Relaxed structures: SnGeSe4

Biaxial strain was applied to SnGeSe4 in the (001) plane. Positive strain is tensile. The atoms and the rest of the lattice relaxed, so that the only stress is the imposed one.

SnGeSe4 (I-4), relaxed in WC (ABINIT) (doubtful: it relaxed to a cell whose proportions differ from the given one's by over 8%):
{"group": "I-4", "cell": {"a": 5.777, "c": 10.18}, "sites": [["Ge", "2a", 0, 0, 0], ["Se", "8g", 0.226, 0.7334, 0.1226], ["Sn", "2d", 0, 0.5, 0.75]]}

SnGeSe4 (I-4), relaxed in MS2 (GPAW):
{"group": "I-4", "cell": {"a": 6.088, "c": 9.814}, "sites": [["Ge", "2a", 0, 0, 0], ["Se", "8g", 0.229, 0.7559, 0.1221], ["Sn", "2d", 0, 0.5, 0.75]]}

SnGeSe4 (I-4), -0.75% biaxial strain in the (001) plane, relaxed in PBE (VASP):
{"group": "I-4", "cell": {"a": 6.145, "c": 10.104}, "sites": [["Ge", "2a", 0, 0, 0], ["Se", "8g", 0.2294, 0.7565, 0.1215], ["Sn", "2d", 0, 0.5, 0.75]]}

SnGeSe4 (I-4), -0.75% biaxial strain in the (001) plane, relaxed in MS2 (GPAW):
{"group": "I-4", "cell": {"a": 6.043, "c": 9.902}, "sites": [["Ge", "2a", 0, 0, 0], ["Se", "8g", 0.2289, 0.7538, 0.122], ["Sn", "2d", 0, 0.5, 0.75]]}

SnGeSe4 (I-4), +0.75% biaxial strain in the (001) plane, relaxed in PBE (VASP):
{"group": "I-4", "cell": {"a": 6.237, "c": 9.949}, "sites": [["Ge", "2a", 0, 0, 0], ["Se", "8g", 0.2295, 0.7612, 0.1217], ["Sn", "2d", 0, 0.5, 0.75]]}

SnGeSe4 (I-4), +0.75% biaxial strain in the (001) plane, relaxed in MS2 (GPAW):
{"group": "I-4", "cell": {"a": 6.135, "c": 9.724}, "sites": [["Ge", "2a", 0, 0, 0], ["Se", "8g", 0.2291, 0.7582, 0.1222], ["Sn", "2d", 0, 0.5, 0.75]]}

SnGeSe4 (I-4), +1.5% biaxial strain in the (001) plane, relaxed in PBE (VASP):
{"group": "I-4", "cell": {"a": 6.284, "c": 9.87}, "sites": [["Ge", "2a", 0, 0, 0], ["Se", "8g", 0.2295, 0.7635, 0.1218], ["Sn", "2d", 0, 0.5, 0.75]]}

SnGeSe4 (I-4), +1.5% biaxial strain in the (001) plane, relaxed in WC (ABINIT) (doubtful: it relaxed to a cell whose proportions differ from the given one's by over 8%):
{"group": "I-4", "cell": {"a": 5.863, "c": 10.011}, "sites": [["Ge", "2a", 0, 0, 0], ["Se", "8g", 0.2264, 0.7379, 0.1227], ["Sn", "2d", 0, 0.5, 0.75]]}

SnGeSe4 (I-4), +1.5% biaxial strain in the (001) plane, relaxed in MS2 (GPAW):
{"group": "I-4", "cell": {"a": 6.18, "c": 9.638}, "sites": [["Ge", "2a", 0, 0, 0], ["Se", "8g", 0.2291, 0.7604, 0.1223], ["Sn", "2d", 0, 0.5, 0.75]]}

SnGeSe4 (I-4), +1.5% biaxial strain in the (001) plane, other dimensions held, relaxed in PBE (VASP):
{"group": "I-4", "cell": {"a": 6.284, "c": 10.026}, "sites": [["Ge", "2a", 0, 0, 0], ["Se", "8g", 0.2302, 0.7653, 0.1213], ["Sn", "2d", 0, 0.5, 0.75]]}

SnGeSe4 (I-4), +1.5% biaxial strain in the (001) plane, other dimensions held, relaxed in MS2 (GPAW):
{"group": "I-4", "cell": {"a": 6.18, "c": 9.813}, "sites": [["Ge", "2a", 0, 0, 0], ["Se", "8g", 0.2297, 0.7624, 0.1219], ["Sn", "2d", 0, 0.5, 0.75]]}
